Relaxed structures: C10H2I2O2S2

Hydrostatic pressure was applied to C10H2I2O2S2. The atoms and the lattice relaxed at each pressure.

C10H2I2O2S2 (P21/c), relaxed in r2SCAN+D3(BJ):
{"group": "P2_1/c", "cell": {"a": 4.168, "b": 6.621, "c": 21.503, "beta": 100.34}, "sites": [["C", "4e", 0.269, 0.6476, 0.9634], ["C", "4e", 0.3635, 0.0408, 0.4372], ["C", "4e", 0.3836, 0.6455, 0.566], ["C", "4e", 0.4279, 0.6832, 0.0297], ["C", "4e", 0.4403, 0.1621, 0.8736], ["H", "4e", 0.2268, 0.5189, 0.5498], ["I", "4e", 0.4381, 0.5438, 0.3014], ["O", "4e", 0.071, 0.7347, 0.4339], ["S", "4e", 0.2239, 0.1164, 0.3609]]}

C10H2I2O2S2 (P21/c), relaxed in rVV10:
{"group": "P2_1/c", "cell": {"a": 4.118, "b": 6.625, "c": 21.327, "beta": 100.28}, "sites": [["C", "4e", 0.2683, 0.6486, 0.9626], ["C", "4e", 0.3632, 0.0411, 0.4363], ["C", "4e", 0.3836, 0.6422, 0.5664], ["C", "4e", 0.4273, 0.6849, 0.0298], ["C", "4e", 0.44, 0.1583, 0.8723], ["H", "4e", 0.2254, 0.5145, 0.5496], ["I", "4e", 0.439, 0.5527, 0.2993], ["O", "4e", 0.0679, 0.7321, 0.4319], ["S", "4e", 0.2219, 0.1173, 0.3587]]}

C10H2I2O2S2 (P21/c), relaxed in r2SCAN+D4:
{"group": "P2_1/c", "cell": {"a": 4.19, "b": 6.62, "c": 21.562, "beta": 100.34}, "sites": [["C", "4e", 0.2694, 0.6476, 0.9637], ["C", "4e", 0.3638, 0.0405, 0.4374], ["C", "4e", 0.3833, 0.6466, 0.5661], ["C", "4e", 0.4279, 0.6827, 0.0298], ["C", "4e", 0.4411, 0.1633, 0.8738], ["H", "4e", 0.2267, 0.5202, 0.5501], ["I", "4e", 0.4392, 0.5422, 0.3017], ["O", "4e", 0.0721, 0.7348, 0.4344], ["S", "4e", 0.2247, 0.1157, 0.3614]]}

C10H2I2O2S2 (P21/c), relaxed in HSE06+D3(BJ):
{"group": "P2_1/c", "cell": {"a": 4.173, "b": 6.59, "c": 21.438, "beta": 101.05}, "sites": [["C", "4e", 0.2678, 0.6481, 0.9635], ["C", "4e", 0.3637, 0.0402, 0.4367], ["C", "4e", 0.3817, 0.6471, 0.5672], ["C", "4e", 0.4268, 0.6824, 0.0303], ["C", "4e", 0.4409, 0.165, 0.8723], ["H", "4e", 0.224, 0.52, 0.5511], ["I", "4e", 0.4325, 0.54, 0.2997], ["O", "4e", 0.0694, 0.735, 0.4339], ["S", "4e", 0.2236, 0.1137, 0.3601]]}

C10H2I2O2S2 (P21/c), at 1.5 GPa, relaxed in r2SCAN+D3(BJ):
{"group": "P2_1/c", "cell": {"a": 3.923, "b": 6.598, "c": 20.728, "beta": 99.22}, "sites": [["C", "4e", 0.2646, 0.6481, 0.9613], ["C", "4e", 0.3592, 0.0439, 0.4356], ["C", "4e", 0.3917, 0.6355, 0.565], ["C", "4e", 0.4284, 0.1502, 0.8725], ["C", "4e", 0.4308, 0.6881, 0.0291], ["H", "4e", 0.2333, 0.5068, 0.5476], ["I", "4e", 0.4292, 0.5604, 0.2992], ["O", "4e", 0.0579, 0.7347, 0.4301], ["S", "4e", 0.2143, 0.1236, 0.3575]]}

C10H2I2O2S2 (P21/c), at 1.5 GPa, relaxed in rVV10:
{"group": "P2_1/c", "cell": {"a": 3.908, "b": 6.611, "c": 20.7, "beta": 99.25}, "sites": [["C", "4e", 0.2641, 0.6484, 0.9607], ["C", "4e", 0.3595, 0.0441, 0.4352], ["C", "4e", 0.3908, 0.6337, 0.5652], ["C", "4e", 0.4291, 0.1479, 0.8718], ["C", "4e", 0.4295, 0.6889, 0.0291], ["H", "4e", 0.2311, 0.5045, 0.5475], ["I", "4e", 0.4307, 0.5667, 0.298], ["O", "4e", 0.0552, 0.7334, 0.4286], ["S", "4e", 0.2131, 0.1242, 0.3562]]}

C10H2I2O2S2 (P21/c), at 1.5 GPa, relaxed in r2SCAN+D4:
{"group": "P2_1/c", "cell": {"a": 3.933, "b": 6.598, "c": 20.758, "beta": 99.29}, "sites": [["C", "4e", 0.2652, 0.6482, 0.9614], ["C", "4e", 0.3595, 0.0436, 0.4357], ["C", "4e", 0.3914, 0.6363, 0.5651], ["C", "4e", 0.4291, 0.1512, 0.8725], ["C", "4e", 0.4308, 0.6877, 0.0291], ["H", "4e", 0.2332, 0.5077, 0.5477], ["I", "4e", 0.4303, 0.5591, 0.2993], ["O", "4e", 0.0591, 0.7345, 0.4302], ["S", "4e", 0.2151, 0.1229, 0.3577]]}

C10H2I2O2S2 (P21/c), at 1.5 GPa, relaxed in HSE06+D3(BJ):
{"group": "P2_1/c", "cell": {"a": 3.933, "b": 6.567, "c": 20.655, "beta": 99.88}, "sites": [["C", "4e", 0.2636, 0.6481, 0.9611], ["C", "4e", 0.36, 0.0443, 0.4351], ["C", "4e", 0.3878, 0.6363, 0.5659], ["C", "4e", 0.4288, 0.6878, 0.0295], ["C", "4e", 0.4315, 0.1515, 0.8714], ["H", "4e", 0.228, 0.5075, 0.5484], ["I", "4e", 0.426, 0.5588, 0.2978], ["O", "4e", 0.057, 0.7359, 0.4297], ["S", "4e", 0.2159, 0.1228, 0.3567]]}

C10H2I2O2S2 (P21/c), at 3 GPa, relaxed in r2SCAN+D3(BJ):
{"group": "P2_1/c", "cell": {"a": 3.785, "b": 6.569, "c": 20.32, "beta": 98.58}, "sites": [["C", "4e", 0.2611, 0.648, 0.96], ["C", "4e", 0.3574, 0.0459, 0.4348], ["C", "4e", 0.3948, 0.6299, 0.5642], ["C", "4e", 0.4225, 0.1433, 0.8721], ["C", "4e", 0.4308, 0.6908, 0.0286], ["H", "4e", 0.2351, 0.5, 0.5461], ["I", "4e", 0.4261, 0.5693, 0.2981], ["O", "4e", 0.0477, 0.7358, 0.4278], ["S", "4e", 0.209, 0.1281, 0.3558]]}

C10H2I2O2S2 (P21/c), at 3 GPa, relaxed in rVV10:
{"group": "P2_1/c", "cell": {"a": 3.781, "b": 6.59, "c": 20.317, "beta": 98.51}, "sites": [["C", "4e", 0.2602, 0.6478, 0.9596], ["C", "4e", 0.3576, 0.0462, 0.4346], ["C", "4e", 0.3937, 0.6285, 0.5643], ["C", "4e", 0.4231, 0.1411, 0.8717], ["C", "4e", 0.4293, 0.6914, 0.0285], ["H", "4e", 0.2325, 0.0016, 0.046], ["I", "4e", 0.427, 0.5754, 0.2973], ["O", "4e", 0.0446, 0.7355, 0.4266], ["S", "4e", 0.2074, 0.1291, 0.3549]]}

C10H2I2O2S2 (P21/c), at 3 GPa, relaxed in r2SCAN+D4:
{"group": "P2_1/c", "cell": {"a": 3.793, "b": 6.569, "c": 20.334, "beta": 98.61}, "sites": [["C", "4e", 0.2615, 0.648, 0.9601], ["C", "4e", 0.3575, 0.0457, 0.4349], ["C", "4e", 0.3947, 0.6305, 0.5643], ["C", "4e", 0.423, 0.144, 0.8721], ["C", "4e", 0.431, 0.6905, 0.0286], ["H", "4e", 0.235, 0.5007, 0.5462], ["I", "4e", 0.427, 0.5686, 0.2982], ["O", "4e", 0.0488, 0.7356, 0.4279], ["S", "4e", 0.2094, 0.1276, 0.356]]}

C10H2I2O2S2 (P21/c), at 3 GPa, relaxed in HSE06+D3(BJ):
{"group": "P2_1/c", "cell": {"a": 3.794, "b": 6.538, "c": 20.265, "beta": 99.34}, "sites": [["C", "4e", 0.2612, 0.6483, 0.9596], ["C", "4e", 0.359, 0.0463, 0.4342], ["C", "4e", 0.3896, 0.6304, 0.565], ["C", "4e", 0.4285, 0.1446, 0.871], ["C", "4e", 0.4289, 0.6908, 0.0288], ["H", "4e", 0.2288, 0.5003, 0.5467], ["I", "4e", 0.4258, 0.5676, 0.2968], ["O", "4e", 0.0495, 0.7362, 0.427], ["S", "4e", 0.2134, 0.1271, 0.3549]]}

C10H2I2O2S2 (P21/c), at 4.5 GPa, relaxed in r2SCAN+D3(BJ):
{"group": "P2_1/c", "cell": {"a": 3.685, "b": 6.545, "c": 20.017, "beta": 97.99}, "sites": [["C", "4e", 0.2575, 0.6474, 0.9591], ["C", "4e", 0.3564, 0.0475, 0.4343], ["C", "4e", 0.3961, 0.6258, 0.5636], ["C", "4e", 0.4184, 0.138, 0.8719], ["C", "4e", 0.4297, 0.6926, 0.0282], ["H", "4e", 0.235, 0.0048, 0.0451], ["I", "4e", 0.4237, 0.5759, 0.2974], ["O", "4e", 0.0382, 0.7376, 0.4261], ["S", "4e", 0.2045, 0.1318, 0.3548]]}

C10H2I2O2S2 (P21/c), at 4.5 GPa, relaxed in rVV10:
{"group": "P2_1/c", "cell": {"a": 3.684, "b": 6.57, "c": 20.027, "beta": 97.9}, "sites": [["C", "4e", 0.2565, 0.6469, 0.9588], ["C", "4e", 0.3566, 0.048, 0.4342], ["C", "4e", 0.3946, 0.6247, 0.5636], ["C", "4e", 0.4192, 0.1359, 0.8717], ["C", "4e", 0.4279, 0.6931, 0.0281], ["H", "4e", 0.232, 0.0061, 0.045], ["I", "4e", 0.424, 0.5815, 0.2968], ["O", "4e", 0.0345, 0.7381, 0.4249], ["S", "4e", 0.2029, 0.133, 0.3541]]}

C10H2I2O2S2 (P21/c), at 4.5 GPa, relaxed in r2SCAN+D4:
{"group": "P2_1/c", "cell": {"a": 3.691, "b": 6.544, "c": 20.024, "beta": 98.01}, "sites": [["C", "4e", 0.258, 0.6475, 0.9592], ["C", "4e", 0.3563, 0.0473, 0.4344], ["C", "4e", 0.3962, 0.6263, 0.5637], ["C", "4e", 0.4185, 0.1386, 0.8719], ["C", "4e", 0.4301, 0.6924, 0.0282], ["H", "4e", 0.2351, 0.0042, 0.0452], ["I", "4e", 0.4244, 0.5753, 0.2975], ["O", "4e", 0.0392, 0.7374, 0.4262], ["S", "4e", 0.2048, 0.1314, 0.3549]]}

C10H2I2O2S2 (P21/c), at 4.5 GPa, relaxed in HSE06+D3(BJ):
{"group": "P2_1/c", "cell": {"a": 3.704, "b": 6.507, "c": 19.938, "beta": 98.75}, "sites": [["C", "4e", 0.2575, 0.6474, 0.9587], ["C", "4e", 0.3575, 0.0488, 0.4337], ["C", "4e", 0.3909, 0.6254, 0.5642], ["C", "4e", 0.4242, 0.1377, 0.871], ["C", "4e", 0.4281, 0.6931, 0.0284], ["H", "4e", 0.2284, 0.0052, 0.0454], ["I", "4e", 0.4234, 0.5765, 0.2962], ["O", "4e", 0.0402, 0.7386, 0.4252], ["S", "4e", 0.2087, 0.1326, 0.3539]]}

C10H2I2O2S2 (P21/c), at 6 GPa, relaxed in r2SCAN+D3(BJ):
{"group": "P2_1/c", "cell": {"a": 3.603, "b": 6.523, "c": 19.771, "beta": 97.49}, "sites": [["C", "4e", 0.2538, 0.6466, 0.9584], ["C", "4e", 0.3556, 0.049, 0.434], ["C", "4e", 0.3959, 0.6227, 0.563], ["C", "4e", 0.4156, 0.1337, 0.872], ["C", "4e", 0.4279, 0.6941, 0.0278], ["H", "4e", 0.2332, 0.0085, 0.0443], ["I", "4e", 0.4214, 0.5808, 0.2968], ["O", "4e", 0.0289, 0.7398, 0.4246], ["S", "4e", 0.2009, 0.135, 0.3541]]}

C10H2I2O2S2 (P21/c), at 6 GPa, relaxed in rVV10:
{"group": "P2_1/c", "cell": {"a": 3.609, "b": 6.552, "c": 19.78, "beta": 97.4}, "sites": [["C", "4e", 0.2524, 0.6457, 0.9581], ["C", "4e", 0.3557, 0.0501, 0.434], ["C", "4e", 0.393, 0.6216, 0.5629], ["C", "4e", 0.4172, 0.1312, 0.872], ["C", "4e", 0.4255, 0.6947, 0.0276], ["H", "4e", 0.2282, 0.0095, 0.044], ["I", "4e", 0.4212, 0.5868, 0.2964], ["O", "4e", 0.0241, 0.7415, 0.4234], ["S", "4e", 0.199, 0.1372, 0.3535]]}

C10H2I2O2S2 (P21/c), at 6 GPa, relaxed in r2SCAN+D4:
{"group": "P2_1/c", "cell": {"a": 3.608, "b": 6.523, "c": 19.773, "beta": 97.49}, "sites": [["C", "4e", 0.2542, 0.6467, 0.9585], ["C", "4e", 0.3556, 0.0489, 0.4341], ["C", "4e", 0.396, 0.6232, 0.5631], ["C", "4e", 0.4157, 0.1342, 0.872], ["C", "4e", 0.4282, 0.6939, 0.0278], ["H", "4e", 0.2336, 0.008, 0.0443], ["I", "4e", 0.422, 0.5803, 0.297], ["O", "4e", 0.0297, 0.7397, 0.4248], ["S", "4e", 0.2011, 0.1346, 0.3542]]}

C10H2I2O2S2 (P21/c), at 6 GPa, relaxed in HSE06+D3(BJ):
{"group": "P2_1/c", "cell": {"a": 3.63, "b": 6.479, "c": 19.701, "beta": 98.29}, "sites": [["C", "4e", 0.2551, 0.647, 0.9579], ["C", "4e", 0.3565, 0.0503, 0.4334], ["C", "4e", 0.392, 0.6217, 0.5636], ["C", "4e", 0.4212, 0.1329, 0.8709], ["C", "4e", 0.4277, 0.695, 0.028], ["H", "4e", 0.2283, 0.0096, 0.0445], ["I", "4e", 0.4217, 0.582, 0.2955], ["O", "4e", 0.0338, 0.7399, 0.4237], ["S", "4e", 0.2057, 0.1358, 0.3531]]}
